Relaxed structures: BaSi2

In BaSi2, one Si atom in 16 (site 2 of 3) was replaced by Mg, Ag or Pt. All runs used one cell of 24 atoms, in which the atoms and the lattice relaxed.

BaSi2 (Pnma), relaxed in MS1 (VASP):
{"group": "Pnma", "cell": {"a": 9.053, "b": 6.785, "c": 11.667}, "sites": [["Ba", "4c", 0.0133, 0.25, 0.1921], ["Ba", "4c", 0.1551, 0.75, 0.4045], ["Si", "4c", 0.0848, 0.75, 0.0887], ["Si", "4c", 0.1994, 0.25, 0.4664], ["Si", "8d", 0.1961, 0.0731, 0.6441]]}

Mg substituting for Si (site 2 of 3) in BaSi2 (Pnma), 1 in 16, relaxed in r2SCAN (our DFT code):
24
Lattice="0 -6.8743 0 -8.9558 0 0.2466 0.3166 0 -11.5719" pbc="T T T"
Si -5.907 -1.719 -11.093
Ba -5.255 -5.156 -10.486
Mg 0.031 -5.156 -9.662
Si -2.363 -6.359 -9.62
Si -2.363 -3.952 -9.62
Ba 0.052 -1.719 -9.492
Ba -4.427 -1.719 -8.017
Si -7.176 -6.392 -7.499
Si -7.176 -3.919 -7.499
Si -5.222 -5.156 -6.874
Ba -1.567 -5.156 -6.594
Si -1.691 -1.719 -6.066
Si -7.205 -5.156 -5.458
Si -3.693 -1.719 -4.724
Ba -7.505 -1.719 -4.589
Si -1.741 -2.902 -3.977
Si -1.741 -0.535 -3.977
Ba -4.349 -5.156 -3.489
Ba -8.754 -5.156 -2.044
Si -6.173 -2.911 -1.595
Si -6.173 -0.526 -1.595
Si -8.16 -1.719 -0.938
Ba -2.993 -1.719 -0.941
Si -2.123 -5.156 -0.054

Mg substituting for Si (site 2 of 3) in BaSi2 (Pnma), 1 in 16, relaxed in PBEsol (our DFT code):
24
Lattice="0 -6.75 0 -8.7865 0 0.2126 0.2748 0 -11.2737" pbc="T T T"
Si -5.825 -1.687 -10.781
Ba -5.262 -5.062 -10.225
Mg -0.005 -5.062 -9.49
Si -2.418 -6.265 -9.37
Si -2.418 -3.86 -9.37
Ba -0.007 -1.687 -9.255
Ba -4.405 -1.687 -7.768
Si -7.085 -6.303 -7.326
Si -7.085 -3.822 -7.326
Si -5.107 -5.062 -6.727
Ba -1.535 -5.062 -6.429
Si -1.63 -1.687 -5.97
Si -7.093 -5.062 -5.276
Si -3.619 -1.687 -4.563
Ba -7.339 -1.687 -4.503
Si -1.639 -2.873 -3.867
Si -1.639 -0.502 -3.867
Ba -4.231 -5.062 -3.423
Ba -8.555 -5.062 -1.995
Si -6.032 -2.882 -1.591
Si -6.032 -0.493 -1.591
Si -8.042 -1.687 -0.969
Ba -2.938 -1.687 -0.927
Si -2.199 -5.062 -0.125

Mg substituting for Si (site 2 of 3) in BaSi2 (Pnma), 1 in 16, relaxed in MS1 (VASP):
24
Lattice="0 -6.9043 0 -8.9728 0 0.2588 0.3309 0 -11.6477" pbc="T T T"
Si -5.915 -1.726 -11.164
Ba -5.215 -5.178 -10.557
Si -2.342 -6.386 -9.679
Mg 0.066 -5.178 -9.703
Si -2.342 -3.97 -9.679
Ba 0.069 -1.726 -9.56
Ba -4.413 -1.726 -8.076
Si -7.16 -6.433 -7.534
Si -7.16 -3.923 -7.534
Si -5.214 -5.178 -6.909
Ba -1.55 -5.178 -6.649
Si -1.7 -1.726 -6.097
Si -7.205 -5.178 -5.496
Si -3.718 -1.726 -4.771
Ba -7.543 -1.726 -4.6
Si -1.767 -2.914 -3.998
Si -1.767 -0.538 -3.998
Ba -4.361 -5.178 -3.517
Ba -8.779 -5.178 -2.041
Si -6.194 -2.925 -1.6
Si -6.194 -0.528 -1.6
Si -8.185 -1.726 -0.925
Ba -3.014 -1.726 -0.943
Si -2.102 -5.178 -0.038

Mg substituting for Si (site 2 of 3) in BaSi2 (Pnma), 1 in 16, relaxed in HISS (our DFT code):
24
Lattice="0 -6.8535 0 -8.9263 0 0.2441 0.3134 0 -11.5336" pbc="T T T"
Si -5.905 -1.713 -11.064
Ba -5.211 -5.14 -10.461
Si -2.353 -6.336 -9.583
Mg 0.027 -5.14 -9.632
Si -2.353 -3.944 -9.583
Ba 0.042 -1.713 -9.459
Ba -4.411 -1.713 -8
Si -7.142 -6.37 -7.472
Si -7.142 -3.91 -7.472
Si -5.206 -5.14 -6.849
Ba -1.55 -5.14 -6.577
Si -1.687 -1.713 -6.04
Si -7.176 -5.14 -5.447
Si -3.68 -1.713 -4.719
Ba -7.493 -1.713 -4.565
Si -1.744 -2.889 -3.965
Si -1.744 -0.538 -3.965
Ba -4.331 -5.14 -3.476
Ba -8.73 -5.14 -2.039
Si -6.162 -2.898 -1.592
Si -6.162 -0.529 -1.592
Si -8.137 -1.713 -0.938
Ba -2.992 -1.713 -0.935
Si -2.113 -5.14 -0.049

Mg substituting for Si (site 2 of 3) in BaSi2 (Pnma), 1 in 16, relaxed in HSE06 (our DFT code):
24
Lattice="0 -6.8504 0 -8.9313 0 0.2423 0.3118 0 -11.5122" pbc="T T T"
Si -5.909 -1.713 -11.034
Ba -5.231 -5.138 -10.441
Si -2.368 -6.339 -9.559
Mg 0.027 -5.138 -9.628
Si -2.368 -3.936 -9.559
Ba 0.037 -1.713 -9.446
Ba -4.421 -1.713 -7.972
Si -7.155 -6.377 -7.464
Si -7.155 -3.899 -7.464
Si -5.202 -5.138 -6.847
Ba -1.546 -5.138 -6.563
Si -1.682 -1.713 -6.04
Si -7.182 -5.138 -5.427
Si -3.682 -1.713 -4.695
Ba -7.492 -1.713 -4.563
Si -1.727 -2.895 -3.95
Si -1.727 -0.53 -3.95
Ba -4.326 -5.138 -3.476
Ba -8.726 -5.138 -2.026
Si -6.158 -2.904 -1.596
Si -6.158 -0.521 -1.596
Si -8.15 -1.713 -0.949
Ba -2.997 -1.713 -0.933
Si -2.136 -5.138 -0.062

Ag substituting for Si (site 2 of 3) in BaSi2 (Pnma), 1 in 16, spin-polarized, relaxed in r2SCAN (our DFT code):
24
Lattice="0 -6.7936 0 -8.916 0 0.273 0.3507 0 -11.6745" pbc="T T T"
Si -5.776 -1.698 -11.2
Ba -5.438 -5.095 -10.528
Si -2.388 -6.265 -9.714
Si -2.388 -3.925 -9.714
Ba 0.087 -1.698 -9.678
Ag 0.142 -5.095 -9.596
Ba -4.412 -1.698 -8.05
Si -7.192 -6.326 -7.533
Si -7.192 -3.865 -7.533
Si -5.218 -5.095 -6.944
Ba -1.531 -5.095 -6.65
Si -1.674 -1.698 -6.103
Si -7.154 -5.095 -5.48
Si -3.668 -1.698 -4.75
Ba -7.445 -1.698 -4.633
Si -1.715 -2.882 -4.016
Si -1.715 -0.515 -4.016
Ba -4.338 -5.095 -3.572
Ba -8.693 -5.095 -2.043
Si -6.089 -2.891 -1.601
Si -6.089 -0.506 -1.601
Ba -2.935 -1.698 -0.984
Si -8.069 -1.698 -0.939
Si -1.892 -5.095 0.058

Ag substituting for Si (site 2 of 3) in BaSi2 (Pnma), 1 in 16, spin-polarized, relaxed in PBEsol (our DFT code) (doubtful):
24
Lattice="0 -6.6885 0 -8.7228 0 0.2619 0.3387 0 -11.347" pbc="T T T"
Si -5.635 -1.672 -10.842
Ba -5.379 -5.016 -10.228
Si -2.406 -6.198 -9.434
Si -2.406 -3.835 -9.434
Ba 0.049 -1.672 -9.429
Ag 0.051 -5.016 -9.336
Ba -4.357 -1.672 -7.779
Si -7.08 -6.253 -7.336
Si -7.08 -3.78 -7.336
Si -5.083 -5.016 -6.766
Ba -1.515 -5.016 -6.45
Si -1.573 -1.672 -5.986
Si -7.019 -5.016 -5.273
Si -3.561 -1.672 -4.561
Ba -7.222 -1.672 -4.525
Si -1.578 -2.859 -3.886
Si -1.578 -0.485 -3.886
Ba -4.187 -5.016 -3.47
Ba -8.448 -5.016 -1.954
Si -5.918 -2.866 -1.58
Si -5.918 -0.478 -1.58
Si -7.925 -1.672 -0.964
Ba -2.857 -1.672 -0.966
Si -1.984 -5.016 -0.019

Ag substituting for Si (site 2 of 3) in BaSi2 (Pnma), 1 in 16, spin-polarized, relaxed in MS1 (VASP):
24
Lattice="0 -6.8258 0 -8.9139 0 0.2789 0.3558 0 -11.7635" pbc="T T T"
Si -1.48 -5.119 -11.672
Si -5.781 -1.706 -11.291
Ba -5.413 -5.119 -10.609
Si -2.353 -6.289 -9.782
Si -2.353 -3.95 -9.782
Ba 0.105 -1.706 -9.752
Ag 0.178 -5.119 -9.634
Ba -4.396 -1.706 -8.121
Si -7.176 -6.367 -7.588
Si -7.176 -3.872 -7.588
Si -5.204 -5.119 -7.001
Ba -1.514 -5.119 -6.706
Si -1.689 -1.706 -6.138
Si -7.145 -5.119 -5.536
Si -3.699 -1.706 -4.806
Ba -7.474 -1.706 -4.666
Si -1.748 -2.894 -4.04
Si -1.748 -0.519 -4.04
Ba -4.355 -5.119 -3.618
Ba -8.699 -5.119 -2.06
Si -6.097 -2.904 -1.613
Si -6.097 -0.509 -1.613
Ba -2.945 -1.706 -0.988
Si -8.081 -1.706 -0.937

Ag substituting for Si (site 2 of 3) in BaSi2 (Pnma), 1 in 16, spin-polarized, relaxed in HSE06 (our DFT code):
24
Lattice="0 -6.7836 0 -8.8905 0 0.259 0.3338 0 -11.5979" pbc="T T T"
Si -5.796 -1.696 -11.129
Ba -5.405 -5.088 -10.472
Si -2.393 -6.259 -9.644
Ag 0.131 -5.088 -9.557
Si -2.393 -3.916 -9.644
Ba 0.061 -1.696 -9.595
Ba -4.419 -1.696 -7.993
Si -7.169 -6.326 -7.497
Si -7.169 -3.849 -7.497
Si -5.199 -5.088 -6.909
Ba -1.518 -5.088 -6.607
Si -1.671 -1.696 -6.074
Si -7.138 -5.088 -5.451
Si -3.661 -1.696 -4.714
Ba -7.435 -1.696 -4.611
Si -1.703 -2.878 -3.986
Si -1.703 -0.513 -3.986
Ba -4.317 -5.088 -3.555
Ba -8.665 -5.088 -2.034
Si -6.082 -2.887 -1.607
Si -6.082 -0.505 -1.607
Si -8.067 -1.696 -0.952
Ba -2.944 -1.696 -0.977
Si -1.942 -5.088 0.032

Pt substituting for Si (site 2 of 3) in BaSi2 (Pnma), 1 in 16, relaxed in r2SCAN (our DFT code):
24
Lattice="0 -6.7684 0 -8.8142 0 0.3041 0.3908 0 -11.7834" pbc="T T T"
Si -1.19 -5.076 -11.621
Si -5.608 -1.692 -11.302
Ba -5.49 -5.076 -10.488
Si -2.239 -6.238 -9.848
Si -2.239 -3.914 -9.848
Ba 0.16 -1.692 -9.847
Pt 0.097 -5.076 -9.402
Ba -4.376 -1.692 -8.104
Si -7.212 -6.307 -7.573
Si -7.212 -3.845 -7.573
Si -5.204 -5.076 -7.042
Ba -1.584 -5.076 -6.699
Si -1.659 -1.692 -6.148
Si -7.075 -5.076 -5.504
Si -3.648 -1.692 -4.783
Ba -7.336 -1.692 -4.702
Si -1.692 -2.874 -4.062
Si -1.692 -0.51 -4.062
Ba -4.299 -5.076 -3.649
Ba -8.525 -5.076 -2.14
Si -5.954 -2.886 -1.591
Si -5.954 -0.498 -1.591
Si -7.935 -1.692 -0.953
Ba -2.825 -1.692 -1.001

Pt substituting for Si (site 2 of 3) in BaSi2 (Pnma), 1 in 16, relaxed in PBEsol (our DFT code):
24
Lattice="0 -6.6459 0 -8.6588 0 0.2904 0.3763 0 -11.4739" pbc="T T T"
Si -1.3 -4.984 -11.378
Si -5.509 -1.661 -10.977
Ba -5.414 -4.984 -10.212
Si -2.284 -6.157 -9.569
Si -2.284 -3.812 -9.569
Ba 0.121 -1.661 -9.62
Pt 0.044 -4.984 -9.2
Ba -4.34 -1.661 -7.851
Si -7.124 -6.221 -7.376
Si -7.124 -3.748 -7.376
Si -5.101 -4.984 -6.855
Ba -1.57 -4.984 -6.509
Si -1.563 -1.661 -6.048
Si -6.975 -4.984 -5.3
Ba -7.161 -1.661 -4.572
Si -3.551 -1.661 -4.622
Si -1.57 -2.845 -3.946
Si -1.57 -0.478 -3.946
Ba -4.167 -4.984 -3.562
Ba -8.331 -4.984 -2.042
Si -5.819 -2.857 -1.582
Si -5.819 -0.466 -1.582
Si -7.823 -1.661 -0.989
Ba -2.778 -1.661 -0.993

Pt substituting for Si (site 2 of 3) in BaSi2 (Pnma), 1 in 16, relaxed in MS1 (VASP):
24
Lattice="0 -6.7985 0 -8.8177 0 0.2964 0.3777 0 -11.8673" pbc="T T T"
Si -1.142 -5.099 -11.673
Si -5.635 -1.7 -11.39
Ba -5.512 -5.099 -10.55
Si -2.218 -6.26 -9.922
Si -2.218 -3.938 -9.922
Ba 0.158 -1.7 -9.905
Pt 0.12 -5.099 -9.449
Ba -4.376 -1.7 -8.172
Si -7.216 -6.351 -7.633
Si -7.216 -3.847 -7.633
Si -5.207 -5.099 -7.105
Ba -1.569 -5.099 -6.767
Si -1.686 -1.7 -6.188
Si -7.083 -5.099 -5.568
Ba -7.381 -1.7 -4.763
Si -3.687 -1.7 -4.84
Si -1.734 -2.885 -4.089
Si -1.734 -0.514 -4.089
Ba -4.324 -5.099 -3.704
Ba -8.534 -5.099 -2.177
Si -5.963 -2.898 -1.607
Si -5.963 -0.501 -1.607
Si -7.949 -1.7 -0.96
Ba -2.836 -1.7 -1.005

Pt substituting for Si (site 2 of 3) in BaSi2 (Pnma), 1 in 16, relaxed in HSE06 (our DFT code):
24
Lattice="0 -6.7455 0 -8.7853 0 0.3101 0.3985 0 -11.7549" pbc="T T T"
Si -1.188 -5.059 -11.601
Si -5.592 -1.686 -11.271
Ba -5.469 -5.059 -10.446
Si -2.207 -6.216 -9.817
Si -2.207 -3.902 -9.817
Ba 0.151 -1.686 -9.826
Pt 0.121 -5.059 -9.39
Ba -4.364 -1.686 -8.067
Si -7.17 -6.303 -7.558
Si -7.17 -3.815 -7.558
Si -5.166 -5.059 -7.026
Ba -1.555 -5.059 -6.681
Si -1.654 -1.686 -6.129
Si -7.045 -5.059 -5.499
Si -3.639 -1.686 -4.763
Ba -7.319 -1.686 -4.681
Si -1.682 -2.867 -4.042
Si -1.682 -0.505 -4.042
Ba -4.282 -5.059 -3.635
Ba -8.499 -5.059 -2.115
Si -5.939 -2.879 -1.588
Si -5.939 -0.494 -1.588
Ba -2.826 -1.686 -1.002
Si -7.92 -1.686 -0.949
